Relaxed structures: BiSbS3

Biaxial strain was applied to a sheet of BiSbS3 in its plane. Positive strain is tensile. Only the atoms relaxed in the strained cells.

A sheet of BiSbS3, -1.6% biaxial strain in its plane, relaxed in PBE (VASP):
5
Lattice="3.9229 0 0 -1.9615 3.3974 0 0 0 19.5379" pbc="T T F"
S 1.961 1.132 6.422
Sb 0 2.265 7.85
S 0 0 9.667
Bi 1.961 1.132 11.6
S 0 2.265 13.114

A sheet of BiSbS3, -0.8% biaxial strain in its plane, relaxed in PBE (VASP):
5
Lattice="3.9548 0 0 -1.9774 3.425 0 0 0 19.5379" pbc="T T F"
S 1.977 1.142 6.45
Sb 0 2.283 7.861
S 0 0 9.668
Bi 1.977 1.142 11.588
S 0 2.283 13.085

A sheet of BiSbS3, +0.8% biaxial strain in its plane, relaxed in PBE (VASP):
5
Lattice="4.0186 0 0 -2.0093 3.4802 0 0 0 19.5379" pbc="T T F"
S 2.009 1.16 6.505
Sb 0 2.32 7.884
S 0 0 9.67
Bi 2.009 1.16 11.565
S 0 2.32 13.028

A sheet of BiSbS3, +1.6% biaxial strain in its plane, relaxed in PBE (VASP):
5
Lattice="4.0505 0 0 -2.0253 3.5078 0 0 0 19.5379" pbc="T T F"
S 2.025 1.169 6.533
Sb 0 2.339 7.895
S 0 0 9.671
Bi 2.025 1.169 11.554
S 0 2.339 13
